Crystal record: Ta4NbC5 (R-3m)

This crystal was built from Ta4WC5 (R-3m) by replacing W by Nb.

Method
Structure relaxed by PBEsol in the program VASP. Relaxed separately: the machine-learned potential PET-MAD-S 1.6.

Computing times, on virtual CPUs of a shared server
Method | k-points | One run
PBEsol (VASP) | 11×11×11 | 3.9 min on 4 CPUs
SCAN (VASP) | 11×11×11 | 11 min on 6 CPUs
PET-MAD-S 1.6 | n/a | under 1 s on 1 CPU
One run is the wall time to compute the 10-atom cell from scratch, at fixed geometry with those k-points, plus any analysis of its bands, orbitals and charges, which differs between methods.

The density of states is a broadened average over interpolated bands, and can be 20% or more from the value at the Fermi level itself. The formation energy's elemental references include diamond-cubic C. The k-mesh alone can make changes of about 3% in the density of states, so its trend here is hardly resolved.

Properties
Property | PBEsol | PET-MAD-S 1.6
Formation energy (eV/atom) | −0.666 | −0.726
Volume per atom (Å³) | 10.97 | 11.14
Bulk modulus (GPa) | n/a | 247
Density of states at E_F (states/eV per atom) | 0.34 | n/a

It has no band gap in PBEsol.

Stability
At 0 K, PET-MAD-S 1.6 finds it unstable, with imaginary vibration in a supercell of 40 atoms (down to 74i cm⁻¹).

Structure
The crystal is trigonal, R-3m (No. 166, hexagonal axes), with a = 3.143 Å, c = 38.485 Å. Its sites are C 6c (0, 0, 0.4000), 3a (0, 0, 0), 6c (0, 0, 0.2004); Ta 6c (0, 0, 0.1001), 6c (0, 0, 0.3001); Nb 3b (0, 0, 1/2).